Relaxed structures: LaAgW2O8

In LaAgW2O8, a fraction x of the La atoms was replaced by Y. Every composition used one cell of 24 atoms with 2 of these sites, and the atoms and the lattice relaxed.

LaAgW2O8 (C2/m), relaxed in PBEsol (GPAW):
{"group": "C2/m", "cell": {"a": 10.286, "b": 11.131, "c": 7.337, "beta": 129.01}, "sites": [["Ag", "4i", 0.2004, 0.5, 0.5167], ["La", "4g", 0, 0.3018, 0], ["O", "4i", 0.0192, 0, 0.3367], ["O", "4i", 0.0555, 0.5, 0.8487], ["O", "8j", 0.0517, 0.2569, 0.3642], ["O", "8j", 0.18, 0.1241, 0.0986], ["O", "8j", 0.2226, 0.1192, 0.7613], ["W", "4h", 0, 0.1593, 0.5], ["W", "4i", 0.2147, 0, 0.9809]]}

YAgW2O8 (C2/m), relaxed in PBEsol (GPAW):
{"group": "C2/m", "cell": {"a": 9.842, "b": 10.705, "c": 7.152, "beta": 127.39}, "sites": [["Ag", "4i", 0.1837, 0.5, 0.521], ["O", "4i", 0.0231, 0, 0.338], ["O", "4i", 0.055, 0.5, 0.8601], ["O", "8j", 0.0488, 0.2657, 0.3514], ["O", "8j", 0.1709, 0.1306, 0.0913], ["O", "8j", 0.2274, 0.1239, 0.7577], ["W", "4h", 0, 0.1654, 0.5], ["W", "4i", 0.2093, 0, 0.9748], ["Y", "4g", 0, 0.3066, 0]]}
